Computed properties of Cu5BiO5 (C2/m)

Cu5BiO5 was derived from Ag5BiO5 (C2/m) by replacing Ag by Cu.

r2SCAN: meta-GGA DFT (VASP), gave the structure
PBEsol: plane-wave DFT (GPAW), relaxed for itself

Computing times, on virtual CPUs of a shared Intel Xeon server
Method | k-points | One run
r2SCAN (VASP) | 8×8×5 | not given
PBEsol (GPAW) | 8×8×5 | 4.7 min on 8 CPUs
HSE06 (VASP) | 4×4×3 | not given
One run is the wall time to compute the 11-atom cell from scratch, at fixed geometry with those k-points, plus any analysis of its bands, orbitals and charges, which differs between methods.

A machine-learned potential finds that this structure, once disturbed, distorts and gains at least 144 meV per atom. The density of states is a broadened average over interpolated bands, and can be 20% or more from the value at the Fermi level itself.

Method | Formation energy (eV/atom) | Volume per atom (Å³) | Density of states within 0.4 eV of E_F (states/eV per atom)
r2SCAN | −0.533 | 11.71 | 0.57
PBEsol | −0.431 | 11.53 | 0.58

It has no band gap in r2SCAN, and the states at the Fermi level are mainly Cu d and O p. The machine-learned potential SevenNet-0 has no result, as it relaxes the crystal to another structure.

The crystal is monoclinic (C2/m). Its primitive cell in POSCAR format:
Cu5BiO5
1.0
5.3294 -0.2298 0.078
3.6906 3.8516 0.078
-2.2921 -0.9204 5.9861
O Cu Bi
5 5 1
Direct
0.5 0.5 0.5
0.1415 0.1415 0.2802
0.8585 0.8585 0.7198
0.1976 0.1976 0.8341
0.8024 0.8024 0.1659
0 0 0
0.3233 0.3233 0.1661
0.6767 0.6767 0.8339
0.3936 0.3936 0.7972
0.6064 0.6064 0.2028
0 0 0.5